Relaxed structures: NaS

One point defect at a time was put into NaS: Na vacancy (site 2 of 2); S vacancy. The perfect cell has 32 atoms. Its lattice was held, and the atoms relaxed.

NaS (P63/mmc), relaxed in r2SCAN (VASP):
{"group": "P6_3/mmc", "cell": {"a": 4.443, "c": 10.18}, "sites": [["Na", "2a", 0, 0, 0], ["Na", "2c", "1/3", "2/3", 0.25], ["S", "4f", "1/3", "2/3", 0.6443]]}

NaS (P63/mmc), relaxed in PBE+D4 (CP2K):
{"group": "P6_3/mmc", "cell": {"a": 4.498, "c": 10.127}, "sites": [["Na", "2a", 0, 0, 0], ["Na", "2c", "1/3", "2/3", 0.25], ["S", "4f", "1/3", "2/3", 0.6421]]}

A neutral Na vacancy (site 2 of 2) in NaS (P63/mmc), 32-atom cell, relaxed in r2SCAN (VASP):
{"group": "P-6m2", "cell": {"a": 8.886, "c": 10.18}, "sites": [["Na", "1f", "2/3", "1/3", 0.5], ["Na", "2h", "1/3", "2/3", 0.2483], ["Na", "3j", 0.5005, 0.001, 0], ["Na", "3k", 0.1675, 0.335, 0.5], ["Na", "6n", 0.3257, 0.1629, 0.2408], ["S", "2g", 0, 0, 0.3952], ["S", "2i", "2/3", "1/3", 0.1056], ["S", "6n", 0.1673, 0.3347, 0.1033], ["S", "6n", 0.5, 0, 0.3944]]}

A neutral Na vacancy (site 2 of 2) in NaS (P63/mmc), 32-atom cell, relaxed in PBEsol (GPAW):
{"group": "P-6m2", "cell": {"a": 8.913, "c": 10.049}, "sites": [["Na", "1f", "2/3", "1/3", 0.5], ["Na", "2h", "1/3", "2/3", 0.2485], ["Na", "3j", 0.5001, 0.0002, 0], ["Na", "3k", 0.1675, 0.335, 0.5], ["Na", "6n", 0.3254, 0.1627, 0.2405], ["S", "2g", 0, 0, 0.3932], ["S", "2i", "2/3", "1/3", 0.1077], ["S", "6n", 0.1674, 0.3347, 0.1053], ["S", "6n", 0.5, 0.0001, 0.3924]]}

A neutral S vacancy in NaS (P63/mmc), 32-atom cell, relaxed in r2SCAN (VASP):
{"group": "P3m1", "cell": {"a": 8.886, "c": 10.18}, "sites": [["Na", "1a", 0, 0, 0.2525], ["Na", "1b", "1/3", "2/3", 0.0026], ["Na", "1b", "1/3", "2/3", 0.5036], ["Na", "1c", "2/3", "1/3", 0.7592], ["Na", "3d", 0.166, 0.3319, 0.754], ["Na", "3d", 0.3081, 0.154, 0.9905], ["Na", "3d", 0.3503, 0.1751, 0.4958], ["Na", "3d", 0.5003, 0.0007, 0.2462], ["S", "1a", 0, 0, 0.8249], ["S", "1c", "2/3", "1/3", 0.1393], ["S", "1c", "2/3", "1/3", 0.3506], ["S", "3d", 0.0007, 0.5004, 0.6474], ["S", "3d", 0.1663, 0.3326, 0.152], ["S", "3d", 0.1671, 0.3342, 0.3637], ["S", "3d", 0.5002, 0.0003, 0.8586]]}

A neutral S vacancy in NaS (P63/mmc), 32-atom cell, relaxed in PBEsol (GPAW):
{"group": "P3m1", "cell": {"a": 8.913, "c": 10.049}, "sites": [["Na", "1a", 0, 0, 0.253], ["Na", "1b", "1/3", "2/3", 0.0015], ["Na", "1b", "1/3", "2/3", 0.5034], ["Na", "1c", "2/3", "1/3", 0.7618], ["Na", "3d", 0.1652, 0.3304, 0.7528], ["Na", "3d", 0.3074, 0.1537, 0.9906], ["Na", "3d", 0.3485, 0.1743, 0.4963], ["Na", "3d", 0.5008, 0.0015, 0.2447], ["S", "1a", 0, 0, 0.825], ["S", "1c", "2/3", "1/3", 0.1361], ["S", "1c", "2/3", "1/3", 0.3517], ["S", "3d", 0.0009, 0.5004, 0.6458], ["S", "3d", 0.1663, 0.3327, 0.1507], ["S", "3d", 0.1672, 0.3345, 0.3664], ["S", "3d", 0.5002, 0.0003, 0.861]]}
